Computed properties of Mo5PtAl2 (P-4m2)

This crystal was modelled from Mo5CuAl2 (P-4m2; itself made from Mo3Al by substitution) by replacing Cu by Pt.

The geometry is from r2SCAN (our DFT code, 500 eV cutoff) under symmetry constraints. Values from PBEsol (our DFT code) follow a separate relaxation.

Computing times, on virtual CPUs of a shared AMD EPYC server
Method | k-points | One run
r2SCAN (our DFT code) | 8×8×8 | 87 s on 1 CPU
PBEsol (our DFT code) | 8×8×8 | 58 s on 1 CPU
r2SCAN-L (VASP) | 8×8×8 | not given
r2SCAN+SOC (our DFT code) | 8×8×8 | 82 s on 2 CPUs
HISS (our DFT code) | 7×7×7 | 93 s on 6 CPUs
HSE06 (our DFT code) | 7×7×7 | 83 s on 6 CPUs
One run is the wall time to compute the 8-atom cell from scratch, at fixed geometry with those k-points, plus any analysis of its bands, orbitals and charges, which differs between methods.

The resistivity is only the part that phonons cause in a perfect, ordered crystal, by the Boltzmann equation with harmonic phonons and no thermal expansion. In tests, half of 74 compounds measured 1.1 to 2 times r2SCAN's value, or 1.2 to 2.1 times PBEsol's, in part from their defects. A quarter measured more, carbides often several times as much, and a few about a third less than was computed. Spin-orbit coupling is left out, and can matter with Pt: in tests with Ta, W, Re, Ir and Pt, leaving it out put the resistivity 4 to 36% low. With a mean free path under about 3 nm a real metal's resistivity begins to saturate. That is left out, and may be why PBEsol puts titanium's and vanadium's about 25% high. Vanadium's is 60% high in r2SCAN, which makes its coupling too strong. The mean over directions is the inverse of the mean conductivity, and is near a polycrystal's value.

The crystal is tetragonal (P-4m2). Its primitive cell in JSON:
{"lattice_angstrom": [[4.8832, 0.0, 0.0], [0.0, 4.8832, 0.0], [0.0, 0.0, 5.1117]], "species": ["Al", "Al", "Pt", "Mo", "Mo", "Mo", "Mo", "Mo"], "fractional": [[0.5, 0.0, 0.7668], [0.0, 0.5, 0.2332], [0.0, 0.0, 0.0], [0.7509, 0.5, 0.7345], [0.2491, 0.5, 0.7345], [0.5, 0.7509, 0.2655], [0.5, 0.2491, 0.2655], [0.0, 0.0, 0.5]]}

Formation energy (eV/atom): r2SCAN gives −0.207, PBEsol gives −0.188
Volume per atom (Å³): r2SCAN gives 15.24, PBEsol gives 15.01
Resistivity from phonons at 300 K (mean over directions), in μΩ cm: r2SCAN gives 70.3, PBEsol gives 80.7
Bulk modulus (GPa): PBEsol gives 232

It has no band gap in r2SCAN, and the states at the Fermi level are mainly Mo d. It has none in HISS or HSE06 either. The machine-learned potential SevenNet-0 disagrees on the formation energy, giving −0.352 eV/atom.

At 0 K, r2SCAN finds no imaginary vibration in a supercell of 144 atoms.